Relaxed structures: B5N4As

In B5N4As, every As atom was replaced by P or Sb. Each began in the structure of B5N4As, and the atoms and the lattice relaxed within its symmetry.

B5N4As (Imm2), relaxed in PBEsol (VASP):
{"group": "Imm2", "cell": {"a": 2.668, "b": 14.031, "c": 3.818}, "sites": [["As", "2b", 0, 0.5, 0.2416], ["B", "2a", 0, 0, 0.1062], ["B", "4d", 0, 0.2024, 0.9855], ["B", "4d", 0, 0.3777, 0.9764], ["N", "4d", 0, 0.1141, 0.2484], ["N", "4d", 0, 0.2931, 0.2407]]}

B5N4P (Imm2), relaxed in PBEsol (VASP):
{"group": "Imm2", "cell": {"a": 2.681, "b": 13.577, "c": 3.795}, "sites": [["B", "2a", 0, 0, 0.0726], ["B", "4d", 0, 0.2015, 0.9892], ["B", "4d", 0, 0.3837, 0.9806], ["N", "4d", 0, 0.1096, 0.2495], ["N", "4d", 0, 0.2945, 0.2429], ["P", "2b", 0, 0.5, 0.2531]]}

B5N4Sb (Imm2), unstable to distortion according to a learned potential, relaxed in PBEsol (VASP):
{"group": "Imm2", "cell": {"a": 2.644, "b": 15.594, "c": 3.827}, "sites": [["B", "2a", 0, 0, 0.8156], ["B", "4d", 0, 0.2066, 0.0186], ["B", "4d", 0, 0.363, 0.0365], ["N", "4d", 0, 0.1306, 0.7523], ["N", "4d", 0, 0.2906, 0.7605], ["Sb", "2b", 0, 0.5, 0.7985]]}

B5N4Sb (Imm2), held on the lattice of B5N4As, relaxed in r2SCAN (VASP):
{"group": "Imm2", "cell": {"a": 2.731, "b": 13.828, "c": 3.846}, "sites": [["B", "2a", 0, 0, 0.1614], ["B", "4d", 0, 0.2034, 0.9794], ["B", "4d", 0, 0.3696, 0.9644], ["N", "4d", 0, 0.1196, 0.2446], ["N", "4d", 0, 0.2907, 0.2362], ["Sb", "2b", 0, 0.5, 0.2394]]}

B5N4Sb (Imm2), held on the lattice of B5N4As, relaxed in PBEsol (VASP):
{"group": "Imm2", "cell": {"a": 2.668, "b": 14.031, "c": 3.817}, "sites": [["B", "2a", 0, 0, 0.8213], ["B", "4d", 0, 0.2038, 0.0238], ["B", "4d", 0, 0.3682, 0.0373], ["N", "4d", 0, 0.1209, 0.757], ["N", "4d", 0, 0.2904, 0.7636], ["Sb", "2b", 0, 0.5, 0.7652]]}
